Relaxed structures: Sr2MgAg

In Sr2MgAg, one Mg atom in 8 was replaced by Zn or Sn. All runs used one cell of 32 atoms, in which the atoms and the lattice relaxed.

Sr2MgAg (P4/mmm), relaxed in r2SCAN:
{"group": "P4/mmm", "cell": {"a": 3.978, "c": 8.351}, "sites": [["Ag", "1d", 0.5, 0.5, 0.5], ["Mg", "1c", 0.5, 0.5, 0], ["Sr", "2g", 0, 0, 0.2719]]}

Sr2MgAg (P4/mmm), relaxed in PBEsol:
{"group": "P4/mmm", "cell": {"a": 3.915, "c": 8.238}, "sites": [["Ag", "1d", 0.5, 0.5, 0.5], ["Mg", "1c", 0.5, 0.5, 0], ["Sr", "2g", 0, 0, 0.2734]]}

Zn substituting for Mg in Sr2MgAg (P4/mmm), 1 in 8, relaxed in r2SCAN:
{"group": "I4/mmm", "cell": {"a": 11.278, "c": 16.394}, "sites": [["Ag", "4d", 0, 0.5, 0.25], ["Ag", "4e", 0, 0, 0.2513], ["Ag", "8f", 0.25, 0.25, 0.25], ["Mg", "2b", 0, 0, 0.5], ["Mg", "4c", 0, 0.5, 0], ["Mg", "8h", 0.2417, 0.2417, 0.5], ["Sr", "16n", 0, 0.2427, 0.1286], ["Sr", "16n", 0, 0.2522, 0.3612], ["Zn", "2a", 0, 0, 0]]}

Zn substituting for Mg in Sr2MgAg (P4/mmm), 1 in 8, relaxed in PBEsol:
{"group": "I4/mmm", "cell": {"a": 11.096, "c": 16.184}, "sites": [["Ag", "4d", 0, 0.5, 0.25], ["Ag", "4e", 0, 0, 0.2514], ["Ag", "8f", 0.25, 0.25, 0.25], ["Mg", "2b", 0, 0, 0.5], ["Mg", "4c", 0, 0.5, 0], ["Mg", "8h", 0.2428, 0.2428, 0.5], ["Sr", "16n", 0, 0.2432, 0.13], ["Sr", "16n", 0, 0.2519, 0.361], ["Zn", "2a", 0, 0, 0]]}

Sn substituting for Mg in Sr2MgAg (P4/mmm), 1 in 8, relaxed in r2SCAN:
{"group": "I4/mmm", "cell": {"a": 11.235, "c": 16.61}, "sites": [["Ag", "4d", 0, 0.5, 0.25], ["Ag", "4e", 0, 0, 0.2543], ["Ag", "8f", 0.25, 0.25, 0.25], ["Mg", "2b", 0, 0, 0.5], ["Mg", "4c", 0, 0.5, 0], ["Mg", "8h", 0.2425, 0.2425, 0.5], ["Sn", "2a", 0, 0, 0], ["Sr", "16n", 0, 0.2432, 0.1305], ["Sr", "16n", 0, 0.253, 0.3613]]}

Sn substituting for Mg in Sr2MgAg (P4/mmm), 1 in 8, relaxed in PBEsol:
{"group": "I4/mmm", "cell": {"a": 11.06, "c": 16.366}, "sites": [["Ag", "4d", 0, 0.5, 0.25], ["Ag", "4e", 0, 0, 0.2537], ["Ag", "8f", 0.25, 0.25, 0.25], ["Mg", "2b", 0, 0, 0.5], ["Mg", "4c", 0, 0.5, 0], ["Mg", "8h", 0.2454, 0.2454, 0.5], ["Sn", "2a", 0, 0, 0], ["Sr", "16n", 0, 0.2438, 0.1323], ["Sr", "16n", 0, 0.2524, 0.3616]]}
